Hexagonal Hf2AlSi from first principles

Hf2AlSi was modelled from Ti2AlSi (P63/mmc; itself made from Ti2AlC by substitution) by replacing Ti by Hf.

We optimised the atoms and lattice with plane-wave PBEsol, keeping the symmetry.

Computing times, on virtual CPUs of a shared Intel Xeon (Granite Rapids) server
Method | k-points | One run
PBEsol | 12×12×3 | 64 s on 1 CPU
r2SCAN | 12×12×3 | 2.4 min on 1 CPU
One run is the wall time to compute the 8-atom cell from scratch, at fixed geometry with those k-points, plus any analysis of its bands, orbitals and charges, which differs between methods.

A machine-learned potential finds that this structure, once disturbed, distorts and gains at least 168 meV per atom. The density of states is a broadened average over interpolated bands, and can be 20% or more from the value at the Fermi level itself.

The crystal is hexagonal (P63/mmc). Its primitive cell in JSON:
{"lattice_angstrom": [[3.5397, 0.0, 0.0], [-1.7698, 3.0655, 0.0], [0.0, 0.0, 14.5928]], "species": ["Al", "Al", "Si", "Si", "Hf", "Hf", "Hf", "Hf"], "fractional": [[0.3333, 0.6667, 0.75], [0.6667, 0.3333, 0.25], [0.0, 0.0, 0.0], [0.0, 0.0, 0.5], [0.3333, 0.6667, 0.1079], [0.6667, 0.3333, 0.6079], [0.6667, 0.3333, 0.8921], [0.3333, 0.6667, 0.3921]]}

Method | Formation energy (eV/atom) | Volume per atom (Å³) | Density of states at E_F (states/eV per atom) | Highest phonon at Γ (cm⁻¹)
PBEsol | −0.284 | 19.79 | 0.44 | 388

It has no band gap in PBEsol, and the states at the Fermi level are mainly Hf d. The machine-learned potential MACE-MPA-0 has no result, as it relaxes the parent to another structure.

At 0 K, PBEsol finds no imaginary vibration at the zone centre.